Relaxed structures: WTiSi2

One point defect at a time was put into WTiSi2: Ti vacancy; W vacancy; O interstitial. The perfect cell has 32 atoms. Its lattice was held, and the atoms relaxed.

WTiSi2 (Imm2), relaxed in PBE (Quantum ESPRESSO):
{"group": "Imm2", "cell": {"a": 3.119, "b": 7.869, "c": 4.833}, "sites": [["Si", "4d", 0, 0.2554, 0.3767], ["Ti", "2b", 0, 0.5, 0.019], ["W", "2a", 0, 0, 0.0246]]}

A neutral Ti vacancy in WTiSi2 (Imm2), 32-atom cell, relaxed in PBE (Quantum ESPRESSO):
{"group": "Fmm2", "cell": {"a": 12.475, "b": 15.737, "c": 9.667}, "sites": [["Si", "8c", 0, 0.1198, 0.8017], ["Si", "8c", 0, 0.121, 0.3157], ["Si", "16e", 0.1188, 0.1242, 0.5705], ["Si", "16e", 0.1245, 0.1275, 0.0634], ["Si", "16e", 0.2482, 0.1218, 0.8122], ["Ti", "4a", 0, 0, 0.133], ["Ti", "8d", 0.2462, 0, 0.6302], ["Ti", "16e", 0.125, 0.2489, 0.386], ["W", "8b", 0.25, 0.25, 0.1356], ["W", "8c", 0, 0.2493, 0.6392], ["W", "8d", 0.1225, 0, 0.8854], ["W", "8d", 0.1257, 0, 0.3885]]}

A neutral W vacancy in WTiSi2 (Imm2), 32-atom cell, relaxed in PBE (Quantum ESPRESSO):
{"group": "Fmm2", "cell": {"a": 12.475, "b": 15.737, "c": 9.667}, "sites": [["Si", "8c", 0, 0.1248, 0.1979], ["Si", "8c", 0, 0.1295, 0.6851], ["Si", "16e", 0.1108, 0.1201, 0.4457], ["Si", "16e", 0.1273, 0.1208, 0.9364], ["Si", "16e", 0.2477, 0.1277, 0.6844], ["Ti", "8b", 0.25, 0.25, 0.0046], ["Ti", "8c", 0, 0.2467, 0.0116], ["Ti", "8d", 0.1192, 0, 0.753], ["Ti", "8d", 0.1297, 0, 0.2623], ["W", "4a", 0, 0, 0.014], ["W", "8d", 0.245, 0, 0.5087], ["W", "16e", 0.1251, 0.249, 0.2622]]}

A neutral O interstitial in WTiSi2 (Imm2), 32-atom cell, relaxed in PBE (Quantum ESPRESSO):
33
Lattice="6.2373 0 4.8333 6.2373 0 -4.8333 0 7.8685 4.8333" pbc="T T T"
Ti 7.804 0.221 -2.645
Si 6.108 1.997 -1.878
Ti 6.141 3.841 -0.138
W 6.165 0.188 -0.02
Si 7.907 1.939 0.432
Si 1.594 1.956 0.36
Si 4.394 1.939 0.57
Si 10.733 1.869 0.615
Si 4.66 5.915 0.61
Si 7.599 5.942 0.633
W 7.729 3.752 2.211
W 4.575 3.879 2.211
Ti 4.633 0.003 2.335
Ti 7.777 0.121 2.343
W 1.508 3.815 2.301
W 10.858 3.947 2.267
Ti 4.692 7.812 2.356
Si 9.289 5.897 2.594
Si 3.086 5.846 2.865
Si 6.1 1.941 2.958
O 6.145 4.887 3.04
Si 9.409 2.014 3.11
Si 3.137 2.023 3.161
Si 7.076 6.212 3.483
Ti 9.211 4.163 4.624
W 6.152 0.029 4.718
Ti 6.153 3.854 4.723
Ti 3.083 4.076 4.743
W 3.069 7.725 4.668
W 9.263 7.682 4.66
Si 4.779 5.974 5.414
Si 7.626 5.938 5.754
Si 6.208 5.84 7.934
